Relaxed structures: Mg2SiO4

In Mg2SiO4, one Mg atom in 12 (4-fold site) was replaced by Ru or Ta. All runs used one cell of 42 atoms, in which the atoms and the lattice relaxed.

Ru substituting for Mg (4-fold site) in Mg2SiO4 (Cmc21), 1 in 12, relaxed in HSE06:
42
Lattice="4.1508 -4.7134 -0.0097 -4.1508 -4.7134 -0.0097 0 -0.0193 -9.4302" pbc="T T T"
Ru 1.384 -3.94 -9
O -1.355 -7.476 -8.053
O 1.384 -7.495 -8.111
O -0.028 -2.763 -8.043
Mg -2.767 -6.025 -7.912
Mg -0.006 -6.037 -7.847
Mg 2.773 -6.037 -7.847
O -0.001 -9.366 -7.057
O 1.384 -4.623 -7.087
O -1.383 -4.652 -7.048
Si -2.767 -3.542 -6.5
Si -0.039 -3.483 -6.423
Si 2.806 -3.483 -6.423
O 0.013 -7.103 -6.043
O -1.396 -2.389 -6.033
O 1.384 -2.392 -6.027
O -2.767 -4.29 -4.952
O 0.012 -4.298 -4.94
O 2.756 -4.298 -4.94
Mg 1.384 -5.752 -4.67
Mg -1.391 -5.715 -4.679
Mg 0.007 -1.002 -4.669
O 0.002 -6.667 -3.428
O -1.386 -1.953 -3.418
O 1.384 -1.942 -3.381
Mg -2.767 -3.425 -3.143
Mg 0.006 -3.406 -3.121
Mg 2.761 -3.406 -3.121
O -1.368 -4.778 -2.392
O 1.384 -4.815 -2.384
O -0.016 -0.064 -2.382
Si -2.767 -5.947 -1.756
Si 0.001 -5.923 -1.819
Si 2.766 -5.923 -1.819
O 1.384 -7.053 -1.371
O -1.352 -7.019 -1.378
O -0.032 -2.305 -1.368
O -0.055 -5.213 -0.259
O 2.822 -5.213 -0.259
O -2.767 -5.104 -0.269
Mg -0.038 -8.366 -0.091
Mg -1.346 -3.653 -0.081

Ru substituting for Mg (4-fold site) in Mg2SiO4 (Cmc21), 1 in 12, relaxed in PBEsol:
42
Lattice="4.1672 -4.7239 -0.0095 -4.1672 -4.7239 -0.0095 0 -0.019 -9.459" pbc="T T T"
Ru 1.389 -3.965 -9.017
O -1.365 -7.5 -8.081
O 1.389 -7.511 -8.14
O -0.024 -2.776 -8.071
Mg -2.778 -6.042 -7.945
Mg -0.006 -6.045 -7.876
Mg 2.785 -6.045 -7.876
O 0.001 -9.393 -7.073
O -1.39 -4.669 -7.064
O 1.389 -4.623 -7.101
Si -2.778 -3.553 -6.522
Si -0.04 -3.487 -6.436
Si 2.818 -3.487 -6.436
O 0.012 -7.104 -6.06
O -1.401 -2.38 -6.051
O 1.389 -2.377 -6.037
O -2.778 -4.293 -4.963
O 0.014 -4.308 -4.948
O 2.764 -4.308 -4.948
Mg 1.389 -5.775 -4.694
Mg -1.398 -5.733 -4.709
Mg 0.009 -1.009 -4.699
O 0.002 -6.682 -3.445
O -1.391 -1.958 -3.435
O 1.389 -1.946 -3.391
Mg -2.778 -3.438 -3.151
Mg 0.007 -3.414 -3.129
Mg 2.772 -3.414 -3.129
O -1.372 -4.784 -2.395
O 1.389 -4.818 -2.385
O -0.017 -0.06 -2.386
Si -2.778 -5.964 -1.754
Si 0.002 -5.937 -1.828
Si 2.776 -5.937 -1.828
O 1.389 -7.076 -1.375
O -1.355 -7.042 -1.375
O -0.034 -2.318 -1.365
O -0.054 -5.226 -0.256
O 2.833 -5.226 -0.256
O -2.778 -5.111 -0.265
Mg -0.045 -8.379 -0.101
Mg -1.344 -3.655 -0.092

Ru substituting for Mg (4-fold site) in Mg2SiO4 (Cmc21), 1 in 12, relaxed in r2SCAN:
42
Lattice="4.1592 -4.7136 -0.0114 -4.1592 -4.7136 -0.0114 0 -0.0226 -9.445" pbc="T T T"
Ru 1.386 -3.944 -9.019
O -1.356 -7.473 -8.065
O 1.386 -7.493 -8.126
O -0.031 -2.759 -8.054
Mg -2.773 -6.024 -7.927
Mg -0.005 -6.032 -7.862
Mg 2.778 -6.032 -7.862
O 0.001 -9.369 -7.07
O -1.387 -4.655 -7.059
O 1.386 -4.624 -7.094
Si -2.773 -3.544 -6.511
Si -0.04 -3.479 -6.43
Si 2.813 -3.479 -6.43
O 0.013 -7.095 -6.051
O -1.399 -2.381 -6.04
O 1.386 -2.383 -6.032
O -2.773 -4.289 -4.96
O 0.012 -4.299 -4.947
O 2.761 -4.299 -4.947
Mg 1.386 -5.764 -4.692
Mg -1.394 -5.721 -4.693
Mg 0.008 -1.007 -4.681
O 0.003 -6.672 -3.438
O -1.389 -1.959 -3.426
O 1.386 -1.947 -3.387
Mg -2.773 -3.432 -3.148
Mg 0.007 -3.411 -3.128
Mg 2.766 -3.411 -3.128
O -1.369 -4.778 -2.399
O 1.386 -4.814 -2.387
O -0.018 -0.065 -2.388
Si -2.773 -5.955 -1.757
Si 0.001 -5.927 -1.826
Si 2.772 -5.927 -1.826
O 1.386 -7.062 -1.375
O -1.354 -7.028 -1.381
O -0.032 -2.314 -1.37
O -0.06 -5.22 -0.262
O 2.833 -5.22 -0.262
O -2.773 -5.105 -0.272
Mg -0.039 -8.36 -0.099
Mg -1.347 -3.647 -0.088

Ta substituting for Mg (4-fold site) in Mg2SiO4 (Cmc21), 1 in 12, spin-polarized, relaxed in HSE06:
42
Lattice="4.2476 -4.7101 -0.0475 -4.2476 -4.7101 -0.0475 0 -0.0947 -9.3286" pbc="T T T"
Mg 0.019 -8.512 -9.25
Mg -1.435 -3.802 -9.202
O -1.468 -7.561 -8.119
O 1.416 -7.498 -8.065
O 0.052 -2.851 -8.071
Mg -2.832 -6.068 -7.807
Mg 0.009 -6.057 -7.81
Mg 2.823 -6.057 -7.81
O 0 -9.4 -7.11
O -1.416 -4.689 -7.063
O 1.416 -4.748 -6.925
Si -2.832 -3.55 -6.44
Si 0.022 -3.561 -6.43
Si 2.81 -3.561 -6.43
O -0.028 -7.165 -6.08
O -1.388 -2.455 -6.032
O 1.416 -2.462 -6.025
O -2.832 -4.31 -4.918
O -0.025 -4.328 -4.912
O 2.857 -4.328 -4.912
Mg 1.416 -5.741 -4.793
Mg -1.428 -5.729 -4.609
Mg 0.012 -1.019 -4.561
O 0.043 -6.654 -3.443
O 1.416 -2.031 -3.411
O -1.459 -1.943 -3.396
Mg -2.832 -3.41 -3.087
Mg -0.021 -3.414 -3.144
Mg 2.852 -3.414 -3.144
O -1.446 -4.975 -2.38
O 1.416 -4.644 -2.296
O 0.03 -0.265 -2.333
Si 0.006 -6.02 -1.775
Si 2.826 -6.02 -1.775
Si -2.832 -5.896 -1.727
O 1.416 -6.947 -1.406
O -0.95 -7.373 -1.301
O -0.465 -2.663 -1.253
Ta 1.416 -3.426 -0.459
O 0.003 -5.104 -0.286
O 2.829 -5.104 -0.286
O -2.832 -4.984 -0.23

Ta substituting for Mg (4-fold site) in Mg2SiO4 (Cmc21), 1 in 12, spin-polarized, relaxed in PBEsol:
42
Lattice="4.2621 -4.7206 -0.0442 -4.2621 -4.7206 -0.0442 0 -0.0881 -9.3517" pbc="T T T"
Mg 0.023 -8.519 -9.278
Mg -1.444 -3.799 -9.234
O -1.476 -7.578 -8.141
O 1.421 -7.505 -8.082
O 0.056 -2.857 -8.097
Mg -2.841 -6.078 -7.83
Mg 0.008 -6.06 -7.828
Mg 2.833 -6.06 -7.828
O 0.002 -9.42 -7.12
O -1.423 -4.699 -7.076
O 1.421 -4.76 -6.934
Si -2.841 -3.557 -6.453
Si 0.023 -3.565 -6.439
Si 2.818 -3.565 -6.439
O -0.035 -7.166 -6.087
O 1.421 -2.452 -6.035
O -1.386 -2.445 -6.043
O -2.841 -4.315 -4.924
O -0.024 -4.336 -4.916
O 2.866 -4.336 -4.916
Mg 1.421 -5.761 -4.806
Mg -1.432 -5.748 -4.633
Mg 0.011 -1.027 -4.589
O 0.046 -6.67 -3.45
O 1.421 -2.035 -3.426
O -1.467 -1.949 -3.406
Mg -2.841 -3.429 -3.084
Mg -0.023 -3.422 -3.144
Mg 2.864 -3.422 -3.144
O -1.448 -4.974 -2.386
O 1.421 -4.655 -2.288
O 0.027 -0.253 -2.342
Si 0.007 -6.024 -1.778
Si 2.835 -6.024 -1.778
Si -2.841 -5.93 -1.727
O 1.421 -6.971 -1.392
O -0.961 -7.38 -1.293
O -0.459 -2.659 -1.249
Ta 1.421 -3.442 -0.441
O 0.008 -5.1 -0.279
O 2.833 -5.1 -0.279
O -2.841 -5 -0.225

Ta substituting for Mg (4-fold site) in Mg2SiO4 (Cmc21), 1 in 12, spin-polarized, relaxed in r2SCAN:
42
Lattice="4.2558 -4.7114 -0.0461 -4.2558 -4.7114 -0.0461 0 -0.092 -9.3414" pbc="T T T"
Mg 0.019 -8.509 -9.259
Mg -1.438 -3.798 -9.213
O -1.468 -7.555 -8.126
O 1.419 -7.493 -8.073
O 0.049 -2.844 -8.079
Mg -2.837 -6.065 -7.819
Mg 0.009 -6.051 -7.818
Mg 2.828 -6.051 -7.818
O 0.002 -9.401 -7.121
O -1.42 -4.69 -7.074
O 1.419 -4.747 -6.935
Si 0.022 -3.556 -6.433
Si 2.815 -3.556 -6.433
Si -2.837 -3.549 -6.446
O -0.029 -7.158 -6.082
O 1.419 -2.452 -6.029
O -1.389 -2.446 -6.035
O -2.837 -4.312 -4.925
O -0.025 -4.329 -4.917
O 2.863 -4.329 -4.917
Mg 1.419 -5.748 -4.8
Mg -1.43 -5.738 -4.62
Mg 0.012 -1.026 -4.574
O 0.044 -6.66 -3.447
O 1.419 -2.038 -3.418
O -1.462 -1.948 -3.401
Mg -2.837 -3.417 -3.092
Mg -0.023 -3.421 -3.144
Mg 2.86 -3.421 -3.144
O -1.451 -4.97 -2.388
O 1.419 -4.649 -2.299
O 0.032 -0.258 -2.342
Si 0.008 -6.024 -1.775
Si 2.83 -6.024 -1.775
Si -2.837 -5.894 -1.73
O 1.419 -6.956 -1.402
O -0.953 -7.375 -1.299
O -0.466 -2.663 -1.253
Ta 1.419 -3.422 -0.454
O -0.001 -5.106 -0.284
O 2.838 -5.106 -0.284
O -2.837 -4.982 -0.23
